Crystal record: Ta3Nb2TiN6 (Pm)

This crystal was built from Ta3Nb2VN6 (Pm; itself made from NbN by substitution) by replacing V by Ti.

PBE: plane-wave DFT (Quantum ESPRESSO), gave the structure
PET-MAD-S 1.6: machine-learned potential, relaxed for itself

Computing times, on virtual CPUs of a shared server
Method | k-points | One run
PBE (Quantum ESPRESSO) | 5×10×4 | 4.6 min on 8 CPUs
PET-MAD-S 1.6 | n/a | under 1 s on 1 CPU
One run is the wall time to compute the 12-atom cell from scratch, at fixed geometry with those k-points, plus any analysis of its bands, orbitals and charges, which differs between methods.

The density of states is a broadened average over interpolated bands, and can be 20% or more from the value at the Fermi level itself. The orbitals' densities at the program's own Fermi level add up to more than the PBE density of states. Two such values in three are over 10% too low, and some by half.

The crystal is monoclinic (Pm). Its primitive cell in POSCAR format:
Ta3Nb2TiN6
1.0
0 -1.2437 5.7127
2.9463 0 0
0 7.6666 -0.0209
N Ti Nb Ta
6 1 2 3
Direct
0.2232 0.5 0.8904
0.556 0 0.7225
0.8873 0.5 0.5541
0.2228 0 0.3875
0.5559 0.5 0.2221
0.8885 0 0.0567
0.6119 0 0.4445
0.9434 0 0.7739
0.2784 0.5 0.6099
0.2804 0 0.1138
0.6106 0.5 0.9442
0.9415 0.5 0.2804

At 0 K, PET-MAD-S 1.6 finds no imaginary vibration in a supercell of 24 atoms.

Property | PBE | PET-MAD-S 1.6
Formation energy (eV/atom) | −1.204 | −1.468
Volume per atom (Å³) | 10.75 | 10.64
Bulk modulus (GPa) | n/a | 272
Density of states within 0.4 eV of E_F (states/eV per atom) | 0.30 | n/a

It has no band gap in PBE, and the states at the Fermi level are mainly Ta d, Nb d and Ti d. Local-orbital LDA in the program SIESTA disagrees on the formation energy, giving −1.886 eV/atom.